Relaxed structures: Ta5NbAs3P3

One point defect at a time was put into Ta5NbAs3P3: As vacancy (site 2 of 3); O interstitial. The perfect cell has 36 atoms. Its lattice was held, and the atoms relaxed.

Ta5NbAs3P3 (P3m1), relaxed in r2SCAN:
{"group": "P3m1", "cell": {"a": 3.363, "c": 20.331}, "sites": [["As", "1b", "1/3", "2/3", 0.4153], ["As", "1b", "1/3", "2/3", 0.7484], ["As", "1b", "1/3", "2/3", 0.9196], ["Nb", "1a", 0, 0, 0.1675], ["P", "1b", "1/3", "2/3", 0.086], ["P", "1b", "1/3", "2/3", 0.2489], ["P", "1b", "1/3", "2/3", 0.5818], ["Ta", "1a", 0, 0, 0.0062], ["Ta", "1a", 0, 0, 0.3287], ["Ta", "1a", 0, 0, 0.5018], ["Ta", "1a", 0, 0, 0.6618], ["Ta", "1a", 0, 0, 0.834]]}

Ta5NbAs3P3 (P3m1), relaxed in PBEsol:
{"group": "P3m1", "cell": {"a": 3.326, "c": 20.343}, "sites": [["As", "1c", "2/3", "1/3", 0.0801], ["As", "1c", "2/3", "1/3", 0.2517], ["As", "1c", "2/3", "1/3", 0.5849], ["Nb", "1a", 0, 0, 0.8325], ["P", "1c", "2/3", "1/3", 0.4183], ["P", "1c", "2/3", "1/3", 0.7515], ["P", "1c", "2/3", "1/3", 0.9135], ["Ta", "1a", 0, 0, 0.1659], ["Ta", "1a", 0, 0, 0.3383], ["Ta", "1a", 0, 0, 0.4983], ["Ta", "1a", 0, 0, 0.6716], ["Ta", "1a", 0, 0, 0.9934]]}

Ta5NbAs3P3 (P3m1), relaxed in r2SCAN+D3(BJ):
{"group": "P3m1", "cell": {"a": 3.343, "c": 20.28}, "sites": [["As", "1b", "1/3", "2/3", 0.4153], ["As", "1b", "1/3", "2/3", 0.7484], ["As", "1b", "1/3", "2/3", 0.9196], ["Nb", "1a", 0, 0, 0.1675], ["P", "1b", "1/3", "2/3", 0.0861], ["P", "1b", "1/3", "2/3", 0.2489], ["P", "1b", "1/3", "2/3", 0.5818], ["Ta", "1a", 0, 0, 0.0063], ["Ta", "1a", 0, 0, 0.3287], ["Ta", "1a", 0, 0, 0.5017], ["Ta", "1a", 0, 0, 0.6618], ["Ta", "1a", 0, 0, 0.834]]}

A neutral As vacancy (site 2 of 3) in Ta5NbAs3P3 (P3m1), 36-atom cell, relaxed in r2SCAN:
{"group": "P31m", "cell": {"a": 5.825, "c": 20.331}, "sites": [["As", "1a", 0, 0, 0.0808], ["As", "1a", 0, 0, 0.5841], ["As", "2b", "1/3", "2/3", 0.0826], ["As", "2b", "1/3", "2/3", 0.2517], ["As", "2b", "1/3", "2/3", 0.5838], ["Nb", "3c", 0, 0.6666, 0.8326], ["P", "1a", 0, 0, 0.4168], ["P", "1a", 0, 0, 0.7511], ["P", "1a", 0, 0, 0.9145], ["P", "2b", "1/3", "2/3", 0.4164], ["P", "2b", "1/3", "2/3", 0.751], ["P", "2b", "1/3", "2/3", 0.9147], ["Ta", "3c", 0, 0.6664, 0.9943], ["Ta", "3c", 0, 0.6666, 0.6711], ["Ta", "3c", 0, 0.6669, 0.4973], ["Ta", "3c", 0, 0.6713, 0.3382], ["Ta", "3c", 0, 0.674, 0.1665]]}

A neutral As vacancy (site 2 of 3) in Ta5NbAs3P3 (P3m1), 36-atom cell, relaxed in PBEsol:
{"group": "P31m", "cell": {"a": 5.761, "c": 20.343}, "sites": [["As", "1a", 0, 0, 0.0803], ["As", "1a", 0, 0, 0.5842], ["As", "2b", "1/3", "2/3", 0.0826], ["As", "2b", "1/3", "2/3", 0.2518], ["As", "2b", "1/3", "2/3", 0.584], ["Nb", "3c", 0, 0.6665, 0.8327], ["P", "1a", 0, 0, 0.4174], ["P", "1a", 0, 0, 0.7515], ["P", "1a", 0, 0, 0.9141], ["P", "2b", "1/3", "2/3", 0.4161], ["P", "2b", "1/3", "2/3", 0.7515], ["P", "2b", "1/3", "2/3", 0.9142], ["Ta", "3c", 0, 0.6661, 0.9942], ["Ta", "3c", 0, 0.6666, 0.4973], ["Ta", "3c", 0, 0.6666, 0.6713], ["Ta", "3c", 0, 0.6735, 0.3379], ["Ta", "3c", 0, 0.6757, 0.1668]]}

A neutral As vacancy (site 2 of 3) in Ta5NbAs3P3 (P3m1), 36-atom cell, relaxed in r2SCAN+D3(BJ):
{"group": "P31m", "cell": {"a": 5.789, "c": 20.28}, "sites": [["As", "1a", 0, 0, 0.0806], ["As", "1a", 0, 0, 0.5841], ["As", "2b", "1/3", "2/3", 0.0827], ["As", "2b", "1/3", "2/3", 0.2517], ["As", "2b", "1/3", "2/3", 0.5839], ["Nb", "3c", 0, 0.6666, 0.8326], ["P", "1a", 0, 0, 0.4171], ["P", "1a", 0, 0, 0.7511], ["P", "1a", 0, 0, 0.9145], ["P", "2b", "1/3", "2/3", 0.4162], ["P", "2b", "1/3", "2/3", 0.7511], ["P", "2b", "1/3", "2/3", 0.9146], ["Ta", "3c", 0, 0.6662, 0.9944], ["Ta", "3c", 0, 0.6666, 0.6711], ["Ta", "3c", 0, 0.6668, 0.4973], ["Ta", "3c", 0, 0.6726, 0.3379], ["Ta", "3c", 0, 0.6752, 0.1667]]}

A neutral O interstitial in Ta5NbAs3P3 (P3m1), 36-atom cell, relaxed in r2SCAN:
{"group": "P31m", "cell": {"a": 5.825, "c": 20.331}, "sites": [["As", "3c", 0, 0.656, 0.5796], ["As", "3c", 0, 0.6664, 0.2499], ["As", "3c", 0, 0.6664, 0.0797], ["Nb", "3c", 0, 0.3292, 0.8326], ["O", "1a", 0, 0, 0.6694], ["P", "3c", 0, 0.6551, 0.7547], ["P", "3c", 0, 0.6648, 0.4153], ["P", "3c", 0, 0.6652, 0.9146], ["Ta", "3c", 0, 0.3291, 0.4955], ["Ta", "3c", 0, 0.3327, 0.3361], ["Ta", "3c", 0, 0.333, 0.1647], ["Ta", "3c", 0, 0.333, 0.9935], ["Ta", "3c", 0, 0.3476, 0.6702]]}

A neutral O interstitial in Ta5NbAs3P3 (P3m1), 36-atom cell, relaxed in PBEsol:
{"group": "P31m", "cell": {"a": 5.761, "c": 20.343}, "sites": [["As", "3c", 0, 0.6574, 0.58], ["As", "3c", 0, 0.6664, 0.25], ["As", "3c", 0, 0.6664, 0.0794], ["Nb", "3c", 0, 0.3296, 0.8326], ["O", "1a", 0, 0, 0.6698], ["P", "3c", 0, 0.6567, 0.7548], ["P", "3c", 0, 0.6649, 0.4155], ["P", "3c", 0, 0.6653, 0.914], ["Ta", "3c", 0, 0.3296, 0.4956], ["Ta", "3c", 0, 0.3328, 0.3362], ["Ta", "3c", 0, 0.333, 0.1646], ["Ta", "3c", 0, 0.333, 0.9931], ["Ta", "3c", 0, 0.3494, 0.6705]]}

A neutral O interstitial in Ta5NbAs3P3 (P3m1), 36-atom cell, relaxed in r2SCAN+D3(BJ):
{"group": "P31m", "cell": {"a": 5.789, "c": 20.28}, "sites": [["As", "3c", 0, 0.6565, 0.5797], ["As", "3c", 0, 0.6664, 0.2499], ["As", "3c", 0, 0.6664, 0.0797], ["Nb", "3c", 0, 0.3293, 0.8326], ["O", "1a", 0, 0, 0.6695], ["P", "3c", 0, 0.6556, 0.7547], ["P", "3c", 0, 0.6648, 0.4154], ["P", "3c", 0, 0.6652, 0.9145], ["Ta", "3c", 0, 0.3293, 0.4955], ["Ta", "3c", 0, 0.3327, 0.336], ["Ta", "3c", 0, 0.333, 0.1647], ["Ta", "3c", 0, 0.333, 0.9934], ["Ta", "3c", 0, 0.3485, 0.6702]]}
